Relaxed structures: Y2CrMnO6

In Y2CrMnO6, every Cr atom was replaced by Co or Ni. Each began in the structure of Y2CrMnO6, and the atoms and the lattice relaxed within its symmetry.

Y2CoMnO6 (P-6m2), spin-polarized, unstable to distortion according to a learned potential, relaxed in PBE (VASP):
{"group": "P-6m2", "cell": {"a": 3.552, "c": 11.41}, "sites": [["Co", "1b", 0, 0, 0.5], ["Mn", "1e", "2/3", "1/3", 0], ["O", "1c", "1/3", "2/3", 0], ["O", "1d", "1/3", "2/3", 0.5], ["O", "2g", 0, 0, 0.3369], ["O", "2i", "2/3", "1/3", 0.1643], ["Y", "2h", "1/3", "2/3", 0.2555]]}

Y2NiMnO6 (P-6m2), spin-polarized, unstable to distortion according to a learned potential, relaxed in PBE (VASP):
{"group": "P-6m2", "cell": {"a": 3.56, "c": 11.353}, "sites": [["Mn", "1e", "2/3", "1/3", 0], ["Ni", "1b", 0, 0, 0.5], ["O", "1c", "1/3", "2/3", 0], ["O", "1d", "1/3", "2/3", 0.5], ["O", "2g", 0, 0, 0.337], ["O", "2i", "2/3", "1/3", 0.1643], ["Y", "2h", "1/3", "2/3", 0.2584]]}
